CaCo3Ge4O12 (C2)

The starting structure is that of CaMg3Si4O12 (C2), with Mg replaced by Co, and Si replaced by Ge.

VASP relaxed the atoms and the lattice in PBE+U, with PBE PAW potentials (O, Ca_pv, Co, Ge_d), a 520 eV cutoff, Gaussian smearing of 0.05 eV, U = 3.32 eV on Co d and 4×4×4 k-points along the computed cell's own vectors. r2SCAN was run once at that geometry, with no U, from the same starting spins. The spins are collinear and spin–orbit coupling is left out, so no moment has an orbital part. An atom's moment is the part within a sphere round it, so the atoms' moments needn't add up to the cell's. In a test, such moments on V to Ni lay typically 0.2 to 0.4 μB from measured ordered moments. In a test, a search of spin orders like the one below ended with antiparallel spins for three in four known antiferromagnets, and with parallel ones for seven in eight ferromagnets.

Computing times, on virtual CPUs of a shared Intel Xeon server
Method | k-points | Work | Runs | Total CPU time
PBE+U (VASP) | 4×4×4 | 1 cell of 20 atoms, relaxed | 5 | 6 h
r2SCAN (VASP) | 4×4×4 | 1 cell of 20 atoms, fixed geometry | 1 | 76 min
A total includes any relaxation, mostly from another method's geometry, and further runs for band edges, spin states, other properties or references, whose cells and meshes can differ.

The PBE+U formation energy is against the pure elements, each relaxed by the same method but with no U on Co. It includes the fitted corrections of Wang et al. (2021) that the Materials Project uses: −0.687 eV for each O and −1.638 eV for each Co. In a test on known compounds, such values lay typically 0.05 eV per atom from measured enthalpies, and over 0.18 in one case of ten. It doesn't show whether the crystal is stable against other compounds.

The crystal is monoclinic (C2). Its 20-atom cell in POSCAR format:
CaCo3Ge4O12
1.0
5.0474 -4.5718 0.1568
5.0474 4.5718 0.1568
-1.4943 0 5.1927
O Ca Co Ge
12 1 3 4
Direct
0.0231 0.2056 0.3865
0.7944 0.9769 0.6135
0.9802 0.8033 0.1143
0.1967 0.0198 0.8857
0.1359 0.6308 0.6359
0.3692 0.8641 0.3641
0.8923 0.3766 0.8986
0.6234 0.1077 0.1014
0.319 0.4069 0.2105
0.5931 0.681 0.7895
0.7066 0.5928 0.3048
0.4072 0.2934 0.6952
0.704 0.296 0.5
0.092 0.908 0.5
0.9026 0.0974 0
0.2599 0.7401 0
0.1984 0.3892 0.4795
0.6108 0.8016 0.5205
0.8066 0.6155 0.0255
0.3845 0.1934 0.9745

Spin moments in μB, in the same order of atoms:
PBE+U: 0.05 0.05 0.08 0.08 0.06 0.06 0.04 0.04 0.02 0.02 0.01 0.01 0.00 2.75 2.74 2.73 0.02 0.02 0.02 0.02
r2SCAN: 0.06 0.06 0.11 0.11 0.08 0.08 0.05 0.05 0.02 0.02 0.01 0.01 0.00 2.72 2.71 2.69 0.02 0.02 0.02 0.02

Net spin moment of the 20-atom cell: PBE+U gives 9.00 μB, r2SCAN gives 9.00 μB
Formation energy: PBE+U gives −2.030 eV/atom
Volume: PBE+U gives 12.09 Å³ per atom

In PBE+U the state given has parallel spins, and a gap at the computed k-points. Its spins started with sizes of 4 μB on Co. The crystal was first relaxed from a start with parallel spins, and two other patterns of signs were then tried at that geometry. The first state is the one given. The nearest other had antiparallel spins that don't cancel, with a net moment of 3.00 μB for this cell, and lay 2 meV per atom of Co above it. So small a difference leaves the true order open. The relaxation kept the symmetry of the atoms and their starting spins. Any distortions of under 0.02 Å were then averaged out.